Pr3Co9Pb3Si2 (P-62m)

The starting structure is that of Ho3Rh9Sn3Si2 (P-62m), with Ho replaced by Pr, Rh replaced by Co, and Sn replaced by Pb.

VASP relaxed the atoms and the lattice in PBE, with PBE PAW potentials (Si, Co, Pr_3, Pb_d), a 520 eV cutoff, Gaussian smearing of 0.1 eV and 3×3×8 k-points along the computed cell's own vectors. The spins are collinear and spin–orbit coupling is left out, so no moment has an orbital part. An atom's moment is the part within a sphere round it, so the atoms' moments needn't add up to the cell's.

Computing times, on virtual CPUs of a shared Intel Xeon server
Method | k-points | Work | Runs | Total CPU time
PBE (VASP) | 3×3×8 | 1 cell of 17 atoms, relaxed | 5 | 2.5 h
A total includes any relaxation, mostly from another method's geometry, and further runs for band edges, spin states, other properties or references, whose cells and meshes can differ.

The 4f electrons of Pr are frozen in the core, as in Pr³⁺, so no computed moment includes theirs. By Hund's rules the free ion has 3.2 μB, from spin and orbit together, and a crystal's field can lower that. The PBE formation energy is against the pure elements, each relaxed by the same method, and has no fitted corrections. In a test on known compounds, such values lay typically 0.05 eV per atom from measured enthalpies, and over 0.18 in one case of ten. It doesn't show whether the crystal is stable against other compounds.

The crystal is hexagonal (P-62m). Its 17-atom cell in extended XYZ format, in Å:
17
Lattice="9.666 0 0 -4.833 8.371 0 0 0 3.4947" pbc="T T T"
Si 0 5.581 1.747
Si 4.833 2.79 1.747
Co 5.346 4.232 0
Co 3.328 2.514 0
Co 5.825 1.625 0
Co 0.513 4.139 0
Co -1.505 5.857 0
Co 0.992 6.746 0
Co 1.419 0 0
Co -0.71 1.229 0
Co 4.123 7.142 0
Pr 3.812 0 1.747
Pr -1.906 3.302 1.747
Pr 2.927 5.069 1.747
Pb 7.27 0 1.747
Pb -3.635 6.296 1.747
Pb 1.198 2.075 1.747

Spin moments in μB, without the 4f electrons of Pr, in the same order of atoms:
PBE: 0.00 0.00 0.00 0.00 0.00 0.00 0.00 0.00 0.00 0.00 0.00 0.00 0.00 0.00 0.00 0.00 0.00

Net spin moment of the 17-atom cell, without the 4f electrons of Pr: PBE gives 0.00 μB
Formation energy: PBE gives −0.063 eV/atom
Volume: PBE gives 16.63 Å³ per atom

In PBE the state given has no atom with a moment of 0.1 μB or more, and no gap or one of under 0.1 eV. Its spins started with sizes of 2.5 μB on Co. The crystal was first relaxed from a start with parallel spins, and two other patterns of signs were then tried at that geometry. Both ended with much the same moments as the first. An order that wasn't tried may lie lower. The relaxation kept the symmetry of the atoms and their starting spins. Any distortions of under 0.02 Å were then averaged out.